Relaxed structures: Pt2B

In Pt2B, one Pt atom in 16 was replaced by Be, Sc or Zr. All runs used one cell of 24 atoms, in which the atoms and the lattice relaxed.

Be substituting for Pt in Pt2B (P63/mmc), 1 in 16, relaxed in r2SCAN (VASP):
{"group": "P3m1", "cell": {"a": 5.906, "c": 10.14}, "sites": [["B", "1a", 0, 0, 0.2508], ["B", "1c", "2/3", "1/3", 0.7551], ["B", "3d", 0.1788, 0.3576, 0.7496], ["B", "3d", 0.5008, 0.0016, 0.2533], ["Be", "1a", 0, 0, 0.5913], ["Pt", "1a", 0, 0, 0.8369], ["Pt", "1c", "2/3", "1/3", 0.1186], ["Pt", "1c", "2/3", "1/3", 0.3853], ["Pt", "3d", 0.1643, 0.3285, 0.3917], ["Pt", "3d", 0.1681, 0.3361, 0.1196], ["Pt", "3d", 0.5011, 0.0022, 0.8894], ["Pt", "3d", 0.5019, 0.0039, 0.617]]}

Be substituting for Pt in Pt2B (P63/mmc), 1 in 16, relaxed in PBEsol (VASP):
{"group": "P3m1", "cell": {"a": 5.84, "c": 10.136}, "sites": [["B", "1a", 0, 0, 0.2515], ["B", "1c", "2/3", "1/3", 0.7544], ["B", "3d", 0.1772, 0.3544, 0.7496], ["B", "3d", 0.5004, 0.0008, 0.2526], ["Be", "1a", 0, 0, 0.5951], ["Pt", "1a", 0, 0, 0.845], ["Pt", "1c", "2/3", "1/3", 0.1178], ["Pt", "1c", "2/3", "1/3", 0.3859], ["Pt", "3d", 0.165, 0.33, 0.3915], ["Pt", "3d", 0.1672, 0.3345, 0.1176], ["Pt", "3d", 0.5009, 0.0018, 0.8895], ["Pt", "3d", 0.5017, 0.0034, 0.6161]]}

Sc substituting for Pt in Pt2B (P63/mmc), 1 in 16, relaxed in r2SCAN (VASP):
{"group": "P3m1", "cell": {"a": 5.944, "c": 10.274}, "sites": [["B", "1a", 0, 0, 0.2477], ["B", "1c", "2/3", "1/3", 0.752], ["B", "3d", 0.1814, 0.3628, 0.7634], ["B", "3d", 0.5042, 0.0084, 0.2473], ["Pt", "1a", 0, 0, 0.8506], ["Pt", "1c", "2/3", "1/3", 0.1184], ["Pt", "1c", "2/3", "1/3", 0.3847], ["Pt", "3d", 0.1675, 0.3349, 0.1174], ["Pt", "3d", 0.1713, 0.3425, 0.3828], ["Pt", "3d", 0.5008, 0.0016, 0.6186], ["Pt", "3d", 0.5036, 0.0072, 0.8906], ["Sc", "1a", 0, 0, 0.5862]]}

Sc substituting for Pt in Pt2B (P63/mmc), 1 in 16, relaxed in PBEsol (VASP):
{"group": "P3m1", "cell": {"a": 5.879, "c": 10.258}, "sites": [["B", "1a", 0, 0, 0.248], ["B", "1c", "2/3", "1/3", 0.7519], ["B", "3d", 0.1809, 0.3619, 0.7621], ["B", "3d", 0.5039, 0.0077, 0.2477], ["Pt", "1a", 0, 0, 0.8544], ["Pt", "1c", "2/3", "1/3", 0.1178], ["Pt", "1c", "2/3", "1/3", 0.3859], ["Pt", "3d", 0.167, 0.3341, 0.1162], ["Pt", "3d", 0.1707, 0.3414, 0.3833], ["Pt", "3d", 0.5006, 0.0012, 0.6175], ["Pt", "3d", 0.5032, 0.0065, 0.8913], ["Sc", "1a", 0, 0, 0.5879]]}

Zr substituting for Pt in Pt2B (P63/mmc), 1 in 16, relaxed in r2SCAN (VASP):
{"group": "P3m1", "cell": {"a": 5.978, "c": 10.231}, "sites": [["B", "1a", 0, 0, 0.2451], ["B", "1c", "2/3", "1/3", 0.7507], ["B", "3d", 0.1816, 0.3633, 0.7661], ["B", "3d", 0.5051, 0.0103, 0.2456], ["Pt", "1a", 0, 0, 0.8545], ["Pt", "1c", "2/3", "1/3", 0.1173], ["Pt", "1c", "2/3", "1/3", 0.3832], ["Pt", "3d", 0.1675, 0.335, 0.1179], ["Pt", "3d", 0.1719, 0.3438, 0.3829], ["Pt", "3d", 0.5007, 0.0014, 0.6183], ["Pt", "3d", 0.5042, 0.0083, 0.8901], ["Zr", "1a", 0, 0, 0.5863]]}

Zr substituting for Pt in Pt2B (P63/mmc), 1 in 16, relaxed in PBEsol (VASP):
{"group": "P3m1", "cell": {"a": 5.904, "c": 10.241}, "sites": [["B", "1a", 0, 0, 0.2457], ["B", "1c", "2/3", "1/3", 0.7504], ["B", "3d", 0.181, 0.362, 0.7644], ["B", "3d", 0.5047, 0.0094, 0.2465], ["Pt", "1a", 0, 0, 0.8584], ["Pt", "1c", "2/3", "1/3", 0.1172], ["Pt", "1c", "2/3", "1/3", 0.3849], ["Pt", "3d", 0.1672, 0.3344, 0.1164], ["Pt", "3d", 0.171, 0.3421, 0.3827], ["Pt", "3d", 0.5003, 0.0007, 0.6173], ["Pt", "3d", 0.5037, 0.0075, 0.891], ["Zr", "1a", 0, 0, 0.5884]]}
